Relaxed structures: NaScBi2O6

The amount of Te in NaScBi2O6 was varied, by putting it in place of one Bi atom (site 1 of 2) in cells of 70, 40 and 20 atoms. In each cell the atoms and the lattice relaxed.

NaScBi2O6 (R3), relaxed in r2SCAN0:
{"group": "R3", "cell": {"a": 5.55, "c": 15.45}, "sites": [["Bi", "3a", 0, 0, 0.2131], ["Bi", "3a", 0, 0, 0.7262], ["Na", "3a", 0, 0, 0.0003], ["O", "9b", 0.0228, 0.31, 0.1266], ["O", "9b", 0.0635, 0.7114, 0.2768], ["Sc", "3a", 0, 0, 0.5192]]}

Te substituting for Bi (site 1 of 2) in NaScBi2O6 (R3), 7.14% Te, relaxed in r2SCAN:
{"group": "R3", "cell": {"a": 14.806, "c": 15.538}, "sites": [["Bi", "3a", 0, 0, 0.2752], ["Bi", "9b", 0.049, 0.2414, 0.9426], ["Bi", "9b", 0.0502, 0.2404, 0.4507], ["Bi", "9b", 0.1429, 0.716, 0.786], ["Bi", "9b", 0.1434, 0.7154, 0.2712], ["Na", "3a", 0, 0, 0.0028], ["Na", "9b", 0.0486, 0.2353, 0.6647], ["Na", "9b", 0.1403, 0.7134, 0.9989], ["O", "9b", 0.0104, 0.6978, 0.7206], ["O", "9b", 0.0165, 0.3452, 0.2073], ["O", "9b", 0.0292, 0.906, 0.7333], ["O", "9b", 0.0351, 0.5767, 0.5427], ["O", "9b", 0.0387, 0.5535, 0.2061], ["O", "9b", 0.0547, 0.9274, 0.3866], ["O", "9b", 0.0577, 0.5803, 0.8746], ["O", "9b", 0.0636, 0.8954, 0.0574], ["O", "9b", 0.1177, 0.3637, 0.0531], ["O", "9b", 0.1214, 0.0497, 0.8741], ["O", "9b", 0.1386, 0.0294, 0.5384], ["O", "9b", 0.1494, 0.4043, 0.7219], ["O", "9b", 0.1612, 0.061, 0.208], ["O", "9b", 0.1623, 0.3772, 0.3867], ["Sc", "3a", 0, 0, 0.4802], ["Sc", "9b", 0.0474, 0.2384, 0.1485], ["Sc", "9b", 0.1452, 0.712, 0.4807], ["Te", "3a", 0, 0, 0.7957]]}

Te substituting for Bi (site 1 of 2) in NaScBi2O6 (R3), 7.14% Te, relaxed in PBEsol:
{"group": "R3", "cell": {"a": 14.808, "c": 15.5}, "sites": [["Bi", "3a", 0, 0, 0.7246], ["Bi", "9b", 0.0486, 0.8103, 0.395], ["Bi", "9b", 0.0491, 0.8095, 0.8808], ["Bi", "9b", 0.1415, 0.4256, 0.724], ["Bi", "9b", 0.1431, 0.4265, 0.2157], ["Na", "3a", 0, 0, 0.9964], ["Na", "9b", 0.0465, 0.8069, 0.6666], ["Na", "9b", 0.146, 0.4308, 0.0008], ["O", "9b", 0.0052, 0.3218, 0.4594], ["O", "9b", 0.0291, 0.1378, 0.4609], ["O", "9b", 0.0296, 0.4507, 0.2801], ["O", "9b", 0.0322, 0.6766, 0.9465], ["O", "9b", 0.0437, 0.4965, 0.9468], ["O", "9b", 0.0492, 0.1219, 0.1268], ["O", "9b", 0.0603, 0.1609, 0.7919], ["O", "9b", 0.0721, 0.4827, 0.6119], ["O", "9b", 0.1235, 0.0963, 0.2687], ["O", "9b", 0.1252, 0.7559, 0.7906], ["O", "9b", 0.1261, 0.0717, 0.6133], ["O", "9b", 0.1448, 0.753, 0.4588], ["O", "9b", 0.1517, 0.78, 0.1267], ["O", "9b", 0.1691, 0.1042, 0.9437], ["Sc", "3a", 0, 0, 0.5193], ["Sc", "9b", 0.0458, 0.8119, 0.1857], ["Sc", "9b", 0.1425, 0.4283, 0.5179], ["Te", "3a", 0, 0, 0.2058]]}

Te substituting for Bi (site 1 of 2) in NaScBi2O6 (R3), 12.5% Te, relaxed in r2SCAN:
{"group": "R3", "cell": {"a": 11.185, "c": 15.528}, "sites": [["Bi", "3a", 0, 0, 0.2761], ["Bi", "9b", 0.1664, 0.3341, 0.6051], ["Bi", "9b", 0.1665, 0.8319, 0.1184], ["Na", "3a", 0, 0, 0.0046], ["Na", "9b", 0.1674, 0.8311, 0.331], ["O", "9b", 0.0062, 0.8144, 0.2081], ["O", "9b", 0.0063, 0.8627, 0.8717], ["O", "9b", 0.0067, 0.3187, 0.2084], ["O", "9b", 0.0214, 0.1578, 0.7312], ["O", "9b", 0.0341, 0.6826, 0.7201], ["O", "9b", 0.1435, 0.4599, 0.7201], ["O", "9b", 0.1521, 0.0165, 0.3875], ["O", "9b", 0.1751, 0.1522, 0.5415], ["Sc", "3a", 0, 0, 0.4813], ["Sc", "9b", 0.0012, 0.5007, 0.4802], ["Te", "3a", 0, 0, 0.792]]}

Te substituting for Bi (site 1 of 2) in NaScBi2O6 (R3), 12.5% Te, relaxed in PBEsol:
{"group": "R3", "cell": {"a": 11.185, "c": 15.49}, "sites": [["Bi", "3a", 0, 0, 0.2759], ["Bi", "9b", 0.0002, 0.4994, 0.2723], ["Bi", "9b", 0.1666, 0.8322, 0.1185], ["Na", "3a", 0, 0, 0.0053], ["Na", "9b", 0.1668, 0.8312, 0.3321], ["O", "9b", 0.0056, 0.8143, 0.2083], ["O", "9b", 0.006, 0.3178, 0.2086], ["O", "9b", 0.0066, 0.8621, 0.8711], ["O", "9b", 0.0235, 0.1599, 0.7296], ["O", "9b", 0.0359, 0.6836, 0.7196], ["O", "9b", 0.1433, 0.4584, 0.7199], ["O", "9b", 0.1509, 0.0168, 0.3874], ["O", "9b", 0.1746, 0.1514, 0.5419], ["Sc", "3a", 0, 0, 0.4815], ["Sc", "9b", 0.0013, 0.5009, 0.4806], ["Te", "3a", 0, 0, 0.7911]]}

Te substituting for Bi (site 1 of 2) in NaScBi2O6 (R3), 25% Te, spin-polarized, relaxed in r2SCAN:
20
Lattice="-5.5695 0 0 2.7847 4.8233 0 0 -3.2155 -10.536" pbc="T T T"
Na -2.785 1.608 -10.471
O -4.427 -1.422 -9.445
O -1.803 -0.278 -9.445
O 0.66 1.7 -9.445
Te -2.785 -1.608 -8.453
Sc 0 0 -8.257
O -1.235 -1.383 -7.24
O -3.755 -0.378 -7.24
O -0.58 1.761 -7.24
Bi -2.785 1.608 -6.152
Na -2.785 -1.608 -5.298
O -1.906 0.325 -4.5
O 1.234 1.489 -4.5
O -2.113 3.01 -4.5
Bi 0 0 -3.546
Sc -2.785 1.608 -2.985
O -3.77 0.031 -2.061
O -0.926 1.543 -2.061
O 1.912 3.25 -2.061
Bi 0 3.216 -1.073

Te substituting for Bi (site 1 of 2) in NaScBi2O6 (R3), 25% Te, spin-polarized, relaxed in PBEsol:
20
Lattice="-5.5698 0 0 2.7849 4.8235 0 0 -3.2157 -10.4812" pbc="T T T"
Na -2.785 1.608 -10.435
O -4.436 -1.388 -9.436
O -1.769 -0.288 -9.436
O 0.635 1.676 -9.436
Te -2.785 -1.608 -8.438
Sc 0 0 -8.211
O -1.225 -1.393 -7.219
O -3.751 -0.364 -7.219
O -0.594 1.757 -7.219
Bi -2.785 1.608 -6.109
Na -2.785 -1.608 -5.251
O -1.912 0.327 -4.463
O 1.239 1.492 -4.463
O -2.112 3.004 -4.463
Bi 0 0 -3.5
Sc -2.785 1.608 -2.95
O -3.782 0.048 -2.025
O -0.936 1.524 -2.025
O 1.933 3.251 -2.025
Bi 0 3.216 -1.045

Te substituting for Bi (site 1 of 2) in NaScBi2O6 (R3), 25% Te, spin-polarized, relaxed in r2SCAN0:
20
Lattice="-5.5274 0 0 2.7637 4.7869 0 0 -3.1912 -10.5556" pbc="T T T"
Na -2.764 1.596 -10.39
O -4.382 -1.425 -9.419
O -1.807 -0.279 -9.419
O 0.662 1.705 -9.419
Te -2.764 -1.596 -8.433
Sc 0 0 -8.274
O -1.23 -1.375 -7.245
O -3.721 -0.378 -7.245
O -0.576 1.753 -7.245
Bi -2.764 1.596 -6.171
Na -2.764 -1.596 -5.299
O -1.863 0.336 -4.528
O 1.223 1.445 -4.528
O -2.123 3.005 -4.528
Bi 0 0 -3.567
Sc -2.764 1.596 -3.028
O -3.717 0.003 -2.115
O -0.908 1.566 -2.115
O 1.861 3.218 -2.115
Bi 0 3.191 -1.107
